Relaxed structures: Mg2CdZnO4

In Mg2CdZnO4, one Cd atom in 4 was replaced by Ga, In or Bi. All runs used one cell of 32 atoms, in which the atoms and the lattice relaxed.

Mg2CdZnO4 (Amm2), relaxed in r2SCAN:
{"group": "Amm2", "cell": {"a": 3.323, "b": 7.875, "c": 8.216}, "sites": [["Cd", "2a", 0, 0, 0.6811], ["Mg", "4e", 0.5, 0.1796, 0.0045], ["O", "2b", 0.5, 0, 0.1837], ["O", "2b", 0.5, 0, 0.8421], ["O", "4d", 0, 0.1903, 0.4836], ["Zn", "2a", 0, 0, 0.3168]]}

Mg2CdZnO4 (Amm2), relaxed in r2SCAN+rVV10:
{"group": "Amm2", "cell": {"a": 3.32, "b": 7.84, "c": 8.187}, "sites": [["Cd", "2a", 0, 0, 0.6813], ["Mg", "4e", 0.5, 0.1799, 0.0048], ["O", "2b", 0.5, 0, 0.184], ["O", "2b", 0.5, 0, 0.842], ["O", "4d", 0, 0.1906, 0.4833], ["Zn", "2a", 0, 0, 0.3165]]}

Ga substituting for Cd in Mg2CdZnO4 (Amm2), 1 in 4, relaxed in r2SCAN:
{"group": "Imm2", "cell": {"a": 7.865, "b": 13.319, "c": 8.067}, "sites": [["Cd", "2b", 0, 0.5, 0.3209], ["Cd", "4d", 0, 0.2543, 0.3176], ["Ga", "2a", 0, 0, 0.3218], ["Mg", "8e", 0.1799, 0.1236, 0.0047], ["Mg", "8e", 0.1812, 0.375, 0.9864], ["O", "4c", 0.1749, 0, 0.4831], ["O", "4c", 0.1923, 0.5, 0.5199], ["O", "4d", 0, 0.1103, 0.1826], ["O", "4d", 0, 0.1227, 0.8232], ["O", "4d", 0, 0.374, 0.8111], ["O", "4d", 0, 0.3777, 0.1507], ["O", "8e", 0.194, 0.2501, 0.5195], ["Zn", "2a", 0, 0, 0.6853], ["Zn", "2b", 0, 0.5, 0.6835], ["Zn", "4d", 0, 0.2473, 0.6847]]}

Ga substituting for Cd in Mg2CdZnO4 (Amm2), 1 in 4, relaxed in PBE:
{"group": "Imm2", "cell": {"a": 7.97, "b": 13.45, "c": 8.172}, "sites": [["Cd", "2b", 0, 0.5, 0.32], ["Cd", "4d", 0, 0.254, 0.3179], ["Ga", "2a", 0, 0, 0.3223], ["Mg", "8e", 0.1803, 0.1235, 0.0046], ["Mg", "8e", 0.1813, 0.3748, 0.987], ["O", "4c", 0.1753, 0, 0.4834], ["O", "4c", 0.1917, 0.5, 0.5184], ["O", "4d", 0, 0.1104, 0.1817], ["O", "4d", 0, 0.1229, 0.8241], ["O", "4d", 0, 0.3742, 0.8125], ["O", "4d", 0, 0.3772, 0.1509], ["O", "8e", 0.1938, 0.2502, 0.5186], ["Zn", "2a", 0, 0, 0.6863], ["Zn", "2b", 0, 0.5, 0.6831], ["Zn", "4d", 0, 0.2477, 0.6846]]}

In substituting for Cd in Mg2CdZnO4 (Amm2), 1 in 4, relaxed in r2SCAN:
{"group": "Imm2", "cell": {"a": 7.89, "b": 13.348, "c": 8.197}, "sites": [["Cd", "2b", 0, 0.5, 0.6766], ["Cd", "4d", 0, 0.2535, 0.6811], ["In", "2a", 0, 0, 0.6835], ["Mg", "8e", 0.179, 0.3744, 0.0067], ["Mg", "8e", 0.1809, 0.1252, 0.004], ["O", "4c", 0.1843, 0, 0.4973], ["O", "4c", 0.1929, 0.5, 0.4789], ["O", "4d", 0, 0.1213, 0.836], ["O", "4d", 0, 0.1242, 0.182], ["O", "4d", 0, 0.3744, 0.1843], ["O", "4d", 0, 0.3774, 0.8438], ["O", "8e", 0.1916, 0.2497, 0.4823], ["Zn", "2a", 0, 0, 0.313], ["Zn", "2b", 0, 0.5, 0.3147], ["Zn", "4d", 0, 0.2497, 0.3166]]}

In substituting for Cd in Mg2CdZnO4 (Amm2), 1 in 4, relaxed in PBE:
{"group": "Imm2", "cell": {"a": 7.997, "b": 13.483, "c": 8.298}, "sites": [["Cd", "2b", 0, 0.5, 0.3224], ["Cd", "4d", 0, 0.2535, 0.3191], ["In", "2a", 0, 0, 0.3174], ["Mg", "8e", 0.1791, 0.3742, 0.9935], ["Mg", "8e", 0.1812, 0.1251, 0.9965], ["O", "4c", 0.1847, 0, 0.5025], ["O", "4c", 0.1924, 0.5, 0.5195], ["O", "4d", 0, 0.1212, 0.164], ["O", "4d", 0, 0.1243, 0.8193], ["O", "4d", 0, 0.3745, 0.8166], ["O", "4d", 0, 0.377, 0.1559], ["O", "8e", 0.1914, 0.2498, 0.5169], ["Zn", "2a", 0, 0, 0.6879], ["Zn", "2b", 0, 0.5, 0.6849], ["Zn", "4d", 0, 0.2498, 0.6834]]}

Bi substituting for Cd in Mg2CdZnO4 (Amm2), 1 in 4, relaxed in r2SCAN:
32
Lattice="0 7.8734 0.1609 0 -0.1686 -8.2884 -6.663 3.8524 -4.0638" pbc="T T T"
O -4.984 3.826 -10.848
Zn -3.32 3.85 -9.724
O -5.025 7.5 -9.428
O -3.39 2.283 -8.433
O -3.313 5.27 -8.258
Mg -1.669 1.373 -8.243
Mg -4.983 9.025 -8.231
Mg -5.015 6.212 -7.97
Mg -1.722 6.378 -8.019
Cd -3.291 3.655 -6.705
Cd -0.006 3.893 -6.721
O -5.012 7.772 -6.622
O -1.691 7.847 -6.624
Zn -0.006 7.756 -5.598
Zn -3.355 7.871 -5.499
O -1.65 3.648 -5.365
O -5.026 3.969 -5.382
O -0.006 6.127 -4.515
Mg -1.692 5.172 -4.167
O -3.285 6.304 -4.208
Mg -5.006 5.394 -4.018
O -3.362 9.291 -4.033
O -0.006 1.198 -3.921
Mg -1.66 2.359 -3.906
Mg -4.953 10.399 -3.795
O -1.663 3.92 -2.558
Cd -3.384 7.676 -2.48
Bi -0.006 7.366 -2.389
Zn -0.006 4.002 -1.446
O -1.649 7.99 -1.157
O -0.006 2.55 -0.08
O -0.006 5.61 -0.091

Bi substituting for Cd in Mg2CdZnO4 (Amm2), 1 in 4, relaxed in PBE:
32
Lattice="0 7.9955 0.1689 0 -0.1773 -8.4006 -6.7453 3.9091 -4.1159" pbc="T T T"
O -5.049 3.832 -11.001
Zn -3.363 3.876 -9.851
O -5.096 7.664 -9.55
O -3.425 2.315 -8.509
O -3.369 5.347 -8.389
Mg -1.698 1.367 -8.342
Mg -5.043 9.176 -8.304
Mg -1.743 6.445 -8.154
Mg -5.073 6.326 -8.103
Cd -3.314 3.744 -6.798
Cd -0.006 3.911 -6.83
O -5.066 7.873 -6.71
O -1.708 7.919 -6.717
Zn -0.006 7.81 -5.695
Zn -3.394 7.963 -5.567
O -1.661 3.755 -5.434
O -5.051 4.018 -5.442
O -0.006 6.259 -4.459
Mg -1.714 5.267 -4.188
O -3.332 6.401 -4.224
Mg -5.059 5.453 -4.057
O -3.389 9.433 -4.104
O -0.006 1.275 -3.982
Mg -1.685 2.417 -3.987
Mg -5.014 10.531 -3.869
O -1.691 3.964 -2.595
Cd -3.444 7.831 -2.513
Bi -0.006 7.569 -2.42
Zn -0.006 4.036 -1.472
O -1.706 8.105 -1.157
O -0.006 2.553 -0.081
O -0.006 5.674 -0.1

Bi substituting for Cd in Mg2CdZnO4 (Amm2), 1 in 4, relaxed in r2SCAN+rVV10:
32
Lattice="0 7.8292 0.1582 0 -0.1656 -8.2498 -6.652 3.8318 -4.0458" pbc="T T T"
O -4.975 3.83 -10.794
Zn -3.313 3.847 -9.681
O -5.015 7.433 -9.388
O -3.387 2.269 -8.413
Mg -1.663 1.379 -8.211
O -3.301 5.243 -8.204
Mg -4.974 8.97 -8.212
Mg -1.72 6.353 -7.967
Mg -5.009 6.165 -7.917
Cd -3.293 3.613 -6.67
Cd -0.006 3.888 -6.683
O -5.006 7.739 -6.593
O -1.689 7.827 -6.59
Zn -0.006 -0.088 -5.723
Zn -3.351 7.844 -5.477
O -5.029 3.949 -5.362
O -1.649 3.602 -5.343
O -0.006 6.078 -4.537
Mg -1.69 5.138 -4.166
O -3.277 6.267 -4.209
Mg -5.001 5.377 -4.007
O -3.362 9.24 -4
O -0.006 1.173 -3.895
Mg -1.655 2.333 -3.871
Mg -4.944 10.35 -3.763
O -1.658 3.907 -2.547
Cd -3.371 7.611 -2.466
Bi -0.006 7.285 -2.377
Zn -0.006 3.991 -1.441
O -1.635 7.946 -1.158
O -0.006 2.549 -0.082
O -0.006 5.592 -0.09
